Computed properties of Ta3Cr2 (R-3m)

Ta3Cr2 was modelled from Ta3Mo2 (R-3m) by replacing Mo by Cr.

How was it computed?
Our DFT code relaxed the cell in r2SCAN, with our DFT code's soft PAW datasets, plane waves to 500 eV, Gaussian smearing of 0.1 eV. A copy was also relaxed with the hybrid HSE06 (our DFT code) and PBEsol (our DFT code).

Computing times, on virtual CPUs of a shared AMD EPYC server
Method | k-points | One run
r2SCAN (our DFT code) | 9×9×9 | 43 s on 1 CPU
PBEsol (our DFT code) | 9×9×9 | 24 s on 1 CPU
SCAN (VASP) | 9×9×9 | not given
OFR2 (VASP) | 9×9×9 | not given
HSE06 (our DFT code) | 7×7×7 | 48 s on 2 CPUs
RPA@r2SCAN (VASP) | n/a | not given
One run is the wall time to compute the 5-atom cell from scratch, at fixed geometry with those k-points, plus any analysis of its bands, orbitals and charges, which differs between methods. The RPA's time for a cell covers about twenty starts of its program, on the primitive cell and several k-meshes, which count as one run.

The properties listed below are for a state with no moment on Cr. HSE06 tends to make a metal's bands too wide and its moments too large, so a GGA is often nearer to measurement. The density of states is a broadened average over interpolated bands, and can be 20% or more from the value at the Fermi level itself.

Where are the atoms?
The crystal is trigonal (R-3m). Its primitive cell in JSON:
{"lattice_angstrom": [[2.1768, 1.2568, 4.6815], [-2.1768, 1.2568, 4.6815], [0.0, -2.5135, 4.6815]], "species": ["Cr", "Cr", "Ta", "Ta", "Ta"], "fractional": [[0.4029, 0.4029, 0.4029], [0.5971, 0.5971, 0.5971], [0.0, 0.0, 0.0], [0.2102, 0.2102, 0.2102], [0.7898, 0.7898, 0.7898]]}

What does the calculation predict?
Formation energy (eV/atom): r2SCAN gives 0.114, HSE06 gives 0.346, PBEsol gives 0.025
Volume per atom (Å³): r2SCAN gives 15.37, HSE06 gives 15.37, PBEsol gives 15.06
Bulk modulus (GPa): HSE06 gives 224, PBEsol gives 227
Density of states at E_F (states/eV per atom): r2SCAN gives 0.79, HSE06 gives 0.46, PBEsol gives 0.85
Shear modulus (GPa): HSE06 gives 96, PBEsol gives 67
Debye temperature from elasticity (K): HSE06 gives 351, PBEsol gives 295

It has no band gap in r2SCAN, and the states at the Fermi level are mainly Cr d and Ta d. It has none in HSE06 either.

What is known of its stability?
At 0 K, r2SCAN finds no imaginary vibration at the zone centre. In r2SCAN it is unstable against its elements. The RPA's numerical error is about 5 meV per atom in a crystal with a clear gap and 15 in one without, or at times three times that, so it doesn't resolve smaller differences. Its formation energies count from magnetic elements whose own energies can be 0.1 to 0.2 eV per atom off. In RPA@r2SCAN (VASP), at the r2SCAN geometry, this crystal's formation energy from the elements is 0.009 eV/atom.